Crystal record: C28F14O6 (P21/c)

C28F14O6 was derived from C28H14O6 (P21/c) by replacing H by F.

How was it computed?
Structure relaxed by rVV10 in our DFT code. Also run on that structure: the hybrid HSE06+D3(BJ) (VASP).

Computing times, on virtual CPUs of a shared Intel Xeon server
Method | k-points | One run
rVV10 (our DFT code) | 3×3×1 | 84 s on 4 CPUs
MS-PBEl (VASP) | 3×3×1 | not given
r2SCAN+D3(BJ) (GPAW) | 3×3×1 | not given
HSE06+D3(BJ) (VASP) | 2×2×1 | not given
HSEsol (VASP) | 2×2×1 | not given
One run is the wall time to compute the 96-atom cell from scratch, at fixed geometry with those k-points, plus any analysis of its bands, orbitals and charges, which differs between methods.

The formation energy's elemental references include diamond-cubic C.

Where are the atoms?
data_C28F14O6
_symmetry_space_group_name_H-M 'P21/c'
_symmetry_Int_Tables_number 14
_cell_length_a 7.046
_cell_length_b 8.459
_cell_length_c 19.252
_cell_angle_alpha 90
_cell_angle_beta 98.98
_cell_angle_gamma 90
loop_
_atom_site_label
_atom_site_fract_x
_atom_site_fract_y
_atom_site_fract_z
F1 0.5001 0.2627 0.1568
F2 0.616 0.0584 0.264
F3 0.2892 0.2572 0.2619
F4 0.3226 0.1434 0.3932
F5 0.4063 0.3073 0.0252
F6 0.1305 0.7775 0.1749
F7 0.0269 0.0645 0.1989
C1 0.4384 0.3942 0.4427
C2 0.3743 0.294 0.384
C3 0.3579 0.3502 0.3162
C4 0.5944 0.0092 0.1972
C5 0.5344 0.1106 0.1422
C6 0.5142 0.0576 0.0709
C7 0.4538 0.1562 0.0129
C8 0.1575 0.6556 0.0379
C9 0.0864 0.8159 0.0506
C10 0.083 0.8696 0.1186
C11 0.9731 0.0794 0.0066
C12 0.0236 0.6331 0.423
C13 0.0283 0.0264 0.1317
C14 0.0762 0.7982 0.4083
O1 0.8584 0.3922 0.0324
O2 0.2299 0.5649 0.0827
O3 0.071 0.8568 0.3511

What is known of its stability?
At 0 K, rVV10 finds no imaginary vibration at the zone centre, though the machine-learned potential SevenNet-0+D3(BJ) finds almost no stiffness against one strain.

What does the calculation predict?
Method | Band gap (eV) | Formation energy (eV/atom) | Volume per atom (Å³) | Bulk modulus (GPa)
rVV10 | 0.88 | −0.748 | 11.81 | 11
HSE06+D3(BJ) | 1.66 | n/a | n/a | n/a

In rVV10 the gap is nearly direct; the valence edge is mainly C p and F p; the conduction edge is mainly C p and O p. The machine-learned potential SevenNet-0+D3(BJ) disagrees on the volume per atom, giving 13.42 Å³.